Relaxed structures from a DFT study of interstitial Li in Si3N4 (P63/m)

They can include metastable forms, forms that only their symmetry keeps from distorting, and reference structures, such as a clean host or a free molecule. Many lattices were held, and may come from another functional.

A supercell with the defect (1 Li, 48 N and 36 Si atoms, charge +1), relaxed in r2SCAN:
85
Lattice="3.8027 -6.5864 5.8111 -7.6053 0 5.8111 -3.8027 -6.5864 -5.8111" pbc="T T T"
N -2.779 -8.762 -2.18
N -6.199 -6.385 -2.181
N -2.43 -4.612 -2.181
N -1.013 -11.001 -0.725
Si -3.588 -9.253 -0.73
N -5.181 -8.568 -0.726
N -9.021 -6.795 -0.725
N -1.398 -6.789 -0.726
Si -6.22 -5.439 -0.73
Si -1.6 -5.067 -0.73
N -4.83 -4.403 -0.726
N -1.374 -1.964 -0.725
Si -0.215 -10.506 0.73
N -7.603 -8.77 0.725
N -2.789 -8.758 0.725
N -0.012 -8.785 0.725
Si -6.007 -8.097 0.724
Si -8.991 -7.734 0.73
Si -1.392 -7.74 0.724
N -6.19 -6.378 0.725
N -2.429 -4.623 0.725
Si -4.009 -3.922 0.724
N -3.794 -2.204 0.725
Si -2.203 -1.519 0.73
Si -2.424 -12.02 2.179
Si -5.392 -11.659 2.186
N -3.808 -10.979 2.172
N -1.023 -10.997 2.181
Si -3.597 -9.263 2.173
N -5.181 -8.56 2.178
N -9.012 -6.788 2.181
N -1.405 -6.793 2.178
Si -6.224 -5.426 2.173
Si 1.385 -5.427 2.186
Si -9.198 -5.064 2.179
Si -1.588 -5.069 2.173
N -7.604 -4.386 2.172
N -4.822 -4.406 2.178
N 0.004 -4.395 2.172
Si -7.401 -2.673 2.186
Si 0.213 -2.675 2.179
N -1.373 -1.974 2.181
N -6.227 -11.2 3.633
Si -7.812 -10.496 3.638
Si -0.213 -10.498 3.632
N -7.6 -8.781 3.639
N -2.789 -8.764 3.629
N -0.004 -8.778 3.639
Si -6.016 -8.1 3.625
Si 1.587 -8.103 3.639
Si -8.985 -7.739 3.632
Si -1.386 -7.746 3.625
N -6.196 -6.375 3.629
N 1.405 -6.379 3.633
N -2.423 -4.62 3.629
Si -4.007 -3.913 3.625
N -6.586 -2.18 3.633
N -3.804 -2.201 3.639
Si -2.21 -1.522 3.632
Si -5.184 -1.16 3.639
Si -5.401 -11.662 5.087
N -3.806 -10.989 5.087
Si -3.585 -9.293 5.075
N -5.141 -8.499 5.091
N -1.478 -6.789 5.091
Si -6.256 -5.422 5.074
Si 1.392 -5.433 5.087
Si -1.567 -5.044 5.075
N -4.79 -4.471 5.091
N -7.614 -4.382 5.087
N 0.012 -4.387 5.087
Si -7.4 -2.664 5.087
Li -3.803 -6.586 5.807
N -6.227 -11.192 6.537
N -2.816 -8.702 6.531
Si -6.038 -8.128 6.548
Si -1.35 -7.751 6.548
N -6.128 -6.384 6.531
N 1.398 -6.384 6.537
N -2.464 -4.674 6.531
Si -4.021 -3.88 6.548
N -6.579 -2.184 6.537
N -5.182 -8.553 7.993
N -1.41 -6.798 7.993
N -4.816 -4.408 7.993

A supercell with the defect (1 Li, 120 N and 90 Si atoms, charge +1), relaxed in r2SCAN:
211
Lattice="0 -13.1728 0 -11.408 -6.5864 0 0 0 -14.5277" pbc="T T T"
N -10.028 -17.778 -13.803
N -6.618 -15.286 -13.808
Si -9.84 -14.716 -13.791
Si -5.151 -14.336 -13.791
N -9.929 -12.971 -13.808
N -2.406 -12.969 -13.803
N -6.269 -11.261 -13.808
Si -7.825 -10.466 -13.791
Si -0.214 -10.507 -13.8
N -10.382 -8.772 -13.803
N -7.604 -8.77 -13.807
N -2.79 -8.757 -13.801
N -0.011 -8.787 -13.807
Si -6.007 -8.097 -13.801
Si -8.993 -7.734 -13.8
Si -1.392 -7.74 -13.801
N -6.188 -6.378 -13.801
N -2.429 -4.624 -13.801
Si -4.009 -3.922 -13.801
N -3.793 -2.203 -13.807
Si -2.202 -1.518 -13.8
N -7.601 -17.559 -12.359
N -11.406 -10.983 -12.359
N -3.809 -10.976 -12.359
N -5.184 -8.564 -12.351
N -1.399 -6.794 -12.351
N -4.824 -4.401 -12.351
Si -9.196 -18.237 -12.347
Si -7.399 -15.846 -12.34
N -8.984 -15.141 -12.348
N -5.211 -13.382 -12.348
Si -10.024 -12.015 -12.34
Si -2.425 -12.018 -12.347
Si -5.393 -11.658 -12.34
N -8.621 -10.995 -12.348
N -1.021 -11.001 -12.349
Si -11.196 -9.264 -12.347
Si -3.596 -9.259 -12.347
N -9.017 -6.788 -12.349
Si -6.22 -5.429 -12.347
Si -1.591 -5.071 -12.347
N -1.37 -1.97 -12.349
N -10.031 -17.786 -10.897
N -6.589 -15.343 -10.897
Si -9.82 -14.693 -10.887
Si -5.181 -14.331 -10.887
N -9.993 -12.968 -10.897
N -2.397 -12.966 -10.897
N -6.234 -11.208 -10.897
Si -7.815 -10.494 -10.887
Si -0.21 -10.501 -10.894
N -10.388 -8.766 -10.897
N -7.607 -8.78 -10.9
N -2.787 -8.761 -10.898
N -0.001 -8.784 -10.9
Si -6.015 -8.104 -10.894
Si -8.989 -7.74 -10.894
Si -1.382 -7.744 -10.894
N -6.194 -6.379 -10.898
N -2.427 -4.619 -10.898
Si -4.01 -3.912 -10.894
N -3.8 -2.195 -10.9
Si -2.208 -1.518 -10.894
Si -9.197 -18.24 -9.441
Si -7.396 -15.848 -9.44
N -8.98 -15.143 -9.442
N -5.212 -13.378 -9.442
Si -10.027 -12.017 -9.44
Si -2.421 -12.017 -9.442
Si -5.394 -11.654 -9.44
N -8.624 -10.997 -9.442
N -3.803 -10.977 -9.448
N -1.018 -10.999 -9.443
Si -11.198 -9.261 -9.442
Si -3.594 -9.26 -9.442
N -5.179 -8.556 -9.445
N -9.017 -6.792 -9.443
N -1.408 -6.794 -9.445
Si -6.222 -5.43 -9.442
Si -1.592 -5.069 -9.442
N -7.605 -4.391 -9.448
N -4.82 -4.409 -9.445
N 0 -4.392 -9.448
N -1.374 -1.968 -9.443
N -10.032 -17.789 -7.99
N -6.587 -15.348 -7.991
Si -9.817 -14.692 -7.988
Si -5.183 -14.329 -7.988
N -9.998 -12.968 -7.991
N -2.394 -12.966 -7.99
N -6.231 -11.203 -7.991
Si -7.815 -10.497 -7.988
Si -0.209 -10.499 -7.989
N -10.39 -8.763 -7.99
N -7.606 -8.781 -7.991
N -2.785 -8.761 -7.991
N 0 -8.783 -7.991
Si -6.014 -8.104 -7.99
Si -8.988 -7.742 -7.989
Si -1.382 -7.743 -7.99
N -6.195 -6.38 -7.991
N -2.428 -4.618 -7.991
Si -4.012 -3.912 -7.99
N -3.802 -2.195 -7.991
Si -2.211 -1.518 -7.99
Si -9.196 -18.241 -6.538
Si -7.395 -15.848 -6.54
N -8.98 -15.143 -6.537
N -5.212 -13.378 -6.537
Si -10.027 -12.017 -6.54
Si -2.421 -12.016 -6.538
Si -5.393 -11.653 -6.54
N -8.624 -10.998 -6.537
N -3.803 -10.977 -6.537
N -1.017 -10.998 -6.537
Si -11.199 -9.261 -6.538
Si -3.594 -9.26 -6.538
N -5.179 -8.556 -6.538
N -9.016 -6.793 -6.537
N -1.409 -6.793 -6.538
Si -6.222 -5.431 -6.538
Si -1.592 -5.069 -6.538
N -7.605 -4.391 -6.537
N -4.821 -4.41 -6.538
N -0.001 -4.391 -6.537
N -1.375 -1.968 -6.537
N -10.031 -17.789 -5.083
N -6.587 -15.349 -5.086
Si -9.817 -14.692 -5.088
Si -5.184 -14.329 -5.088
N -9.999 -12.967 -5.086
N -2.394 -12.965 -5.083
N -6.23 -11.203 -5.086
Si -7.815 -10.498 -5.088
Si -0.208 -10.499 -5.086
N -10.39 -8.764 -5.083
N -7.606 -8.782 -5.08
N -2.785 -8.76 -5.084
N 0.001 -8.782 -5.08
Si -6.014 -8.105 -5.086
Si -8.989 -7.743 -5.086
Si -1.381 -7.742 -5.086
N -6.194 -6.381 -5.084
N -2.429 -4.618 -5.084
Si -4.012 -3.912 -5.086
N -3.802 -2.195 -5.08
Si -2.211 -1.517 -5.086
Si -9.196 -18.242 -3.634
Si -7.396 -15.851 -3.641
N -8.977 -15.138 -3.631
N -5.218 -13.378 -3.631
Si -10.03 -12.015 -3.641
Si -2.42 -12.015 -3.634
Si -5.39 -11.652 -3.641
N -8.621 -11.002 -3.631
N -3.802 -10.975 -3.627
N -1.016 -10.998 -3.63
Si -11.2 -9.261 -3.634
Si -3.593 -9.258 -3.634
N -5.18 -8.559 -3.631
N -9.017 -6.794 -3.63
N -1.405 -6.793 -3.631
Si -6.221 -5.433 -3.634
Si -1.594 -5.069 -3.634
N -7.604 -4.393 -3.627
N -4.823 -4.407 -3.631
N -0.003 -4.391 -3.627
N -1.375 -1.967 -3.63
N -10.026 -17.782 -2.177
N -11.401 -15.369 -2.169
N -6.59 -15.351 -2.18
N -3.805 -15.362 -2.169
Si -9.817 -14.688 -2.188
Si -5.187 -14.331 -2.188
N -10 -12.963 -2.18
N -2.403 -12.965 -2.177
N -6.227 -11.204 -2.18
Si -7.812 -10.499 -2.188
Si -0.206 -10.5 -2.181
N -10.386 -8.772 -2.177
N -7.609 -8.787 -2.169
N -2.782 -8.758 -2.179
Si -6.015 -8.109 -2.181
Si -8.99 -7.744 -2.181
Si -1.378 -7.741 -2.181
N -6.194 -6.384 -2.179
N -2.432 -4.617 -2.179
Si -4.015 -3.909 -2.181
Si -2.211 -1.515 -2.181
Si -9.204 -18.248 -0.727
Si -7.386 -15.88 -0.737
N -8.942 -15.085 -0.72
N -5.281 -13.374 -0.72
Si -10.06 -12.009 -0.737
Si -2.411 -12.019 -0.727
Si -5.371 -11.629 -0.737
N -8.593 -11.059 -0.72
N -3.791 -10.973 -0.721
N -1.012 -11.002 -0.727
Si -11.202 -9.251 -0.727
Si -3.589 -9.252 -0.728
N -5.182 -8.568 -0.725
N -9.022 -6.795 -0.727
N -1.397 -6.791 -0.725
Si -6.218 -5.439 -0.728
Si -1.601 -5.069 -0.728
N -7.607 -4.403 -0.721
N -4.829 -4.401 -0.725
N -0.01 -4.384 -0.721
N -1.373 -1.962 -0.727
Li -7.605 -13.173 0

A supercell with the defect (1 Li, 48 N and 36 Si atoms, charge +1), relaxed in HSE06:
85
Lattice="3.7991 -6.5802 5.8041 -7.5982 0 5.8041 -3.7991 -6.5802 -5.8041" pbc="T T T"
N -2.775 -8.753 -2.178
N -6.193 -6.38 -2.178
N -2.429 -4.607 -2.178
N -1.014 -10.991 -0.724
Si -3.583 -9.246 -0.729
N -5.175 -8.561 -0.725
N -9.012 -6.787 -0.724
N -1.396 -6.781 -0.725
Si -6.216 -5.435 -0.729
Si -1.599 -5.06 -0.729
N -4.827 -4.399 -0.725
N -1.372 -1.963 -0.724
Si -0.216 -10.495 0.729
N -7.595 -8.762 0.723
N -0.011 -8.777 0.723
N -2.785 -8.75 0.724
Si -6.001 -8.091 0.723
Si -8.981 -7.726 0.729
Si -1.389 -7.732 0.723
N -6.185 -6.374 0.724
N -2.427 -4.617 0.724
Si -4.007 -3.918 0.723
N -3.791 -2.202 0.723
Si -2.2 -1.52 0.729
Si -2.423 -12.01 2.176
Si -5.388 -11.647 2.184
N -3.805 -10.968 2.169
N -1.024 -10.987 2.178
Si -3.591 -9.255 2.17
N -5.175 -8.553 2.175
N -9.003 -6.78 2.178
N -1.403 -6.785 2.175
Si -6.22 -5.423 2.17
Si 1.383 -5.423 2.184
Si -9.19 -5.057 2.176
Si -1.586 -5.062 2.17
N -7.597 -4.381 2.169
N -4.819 -4.402 2.175
N 0.004 -4.391 2.169
Si -7.393 -2.671 2.184
Si 0.215 -2.673 2.176
N -1.37 -1.973 2.178
N -6.222 -11.188 3.629
Si -7.806 -10.485 3.634
Si -0.215 -10.487 3.627
N -7.592 -8.772 3.634
N -2.785 -8.756 3.624
N -0.004 -8.769 3.634
Si -6.009 -8.094 3.62
Si 1.586 -8.098 3.634
Si -8.974 -7.73 3.627
Si -1.383 -7.737 3.62
N -6.19 -6.37 3.624
N 1.403 -6.375 3.629
N -2.422 -4.614 3.624
Si -4.005 -3.909 3.62
N -6.578 -2.178 3.629
N -3.801 -2.199 3.634
Si -2.208 -1.523 3.627
Si -5.177 -1.158 3.634
Si -5.396 -11.649 5.081
N -3.802 -10.978 5.08
Si -3.579 -9.284 5.068
N -5.134 -8.489 5.084
N -1.478 -6.782 5.084
Si -6.25 -5.419 5.068
Si 1.389 -5.429 5.081
Si -1.568 -5.038 5.068
N -4.785 -4.47 5.084
N -7.607 -4.378 5.08
N 0.011 -4.384 5.08
Si -7.391 -2.662 5.081
Li -3.799 -6.58 5.804
N -6.223 -11.18 6.529
N -2.813 -8.691 6.523
Si -6.031 -8.122 6.54
Si -1.348 -7.742 6.54
N -6.12 -6.379 6.523
N 1.396 -6.379 6.529
N -2.464 -4.671 6.523
Si -4.019 -3.876 6.54
N -6.571 -2.182 6.529
N -5.176 -8.546 7.984
N -1.408 -6.79 7.984
N -4.813 -4.405 7.984

A supercell with the defect (1 Li, 48 N and 36 Si atoms, charge +1), relaxed in PBEsol:
85
Lattice="3.8129 -6.6042 5.8211 -7.6259 0 5.8211 -3.8129 -6.6042 -5.8211" pbc="T T T"
N -2.775 -8.783 -2.185
N -6.219 -6.414 -2.185
N -2.445 -4.615 -2.185
N -1.027 -11.033 -0.726
Si -3.585 -9.281 -0.731
N -5.188 -8.602 -0.727
N -9.042 -6.802 -0.726
N -1.396 -6.796 -0.727
Si -6.246 -5.463 -0.732
Si -1.608 -5.068 -0.732
N -4.856 -4.415 -0.727
N -1.37 -1.977 -0.726
Si -0.228 -10.531 0.731
N -7.622 -8.793 0.726
N -2.786 -8.779 0.726
N -0.012 -8.809 0.726
Si -6.019 -8.131 0.725
Si -1.388 -7.751 0.725
Si -9.006 -7.745 0.731
N -6.21 -6.406 0.726
N -2.443 -4.627 0.726
Si -4.032 -3.931 0.725
N -3.804 -2.21 0.726
Si -2.205 -1.536 0.731
Si -2.439 -12.062 2.183
Si -5.412 -11.678 2.19
N -3.819 -11.008 2.175
N -1.038 -11.029 2.184
Si -3.593 -9.291 2.176
N -5.188 -8.593 2.181
N -9.032 -6.795 2.184
N -1.403 -6.8 2.181
Si -6.25 -5.451 2.176
Si 1.381 -5.452 2.189
Si -9.227 -5.065 2.183
Si -1.596 -5.071 2.176
N -7.624 -4.397 2.175
N -4.848 -4.419 2.181
N 0.004 -4.407 2.175
Si -7.408 -2.682 2.19
Si 0.227 -2.685 2.183
N -1.368 -1.989 2.184
N -6.251 -11.219 3.64
Si -7.845 -10.522 3.645
Si -0.227 -10.523 3.638
N -7.62 -8.804 3.646
N -2.785 -8.786 3.635
N -0.004 -8.801 3.646
Si -6.027 -8.134 3.631
Si 1.596 -8.138 3.645
Si -1.381 -7.756 3.631
Si -9 -7.75 3.638
N -6.216 -6.404 3.634
N 1.403 -6.408 3.639
N -2.437 -4.623 3.634
Si -4.031 -3.922 3.631
N -6.591 -2.185 3.64
N -3.815 -2.207 3.646
Si -2.212 -1.539 3.638
Si -5.189 -1.153 3.645
Si -5.42 -11.682 5.096
N -3.816 -11.019 5.095
Si -3.581 -9.319 5.083
N -5.145 -8.526 5.099
N -1.483 -6.796 5.099
Si 1.388 -5.457 5.096
Si -6.281 -5.448 5.083
Si -1.578 -5.045 5.083
N -4.812 -4.49 5.099
N -7.635 -4.394 5.095
N 0.012 -4.4 5.095
Si -7.407 -2.673 5.096
Li -3.813 -6.604 5.819
N -6.251 -11.21 6.548
N -2.814 -8.719 6.543
N -6.144 -6.412 6.542
N 1.396 -6.413 6.548
N -2.481 -4.682 6.543
N -6.583 -2.189 6.548
Si -6.048 -8.163 6.559
Si -1.345 -7.761 6.559
Si -4.045 -3.889 6.559
N -5.188 -8.585 8.008
N -1.41 -6.805 8.008
N -4.841 -4.423 8.007
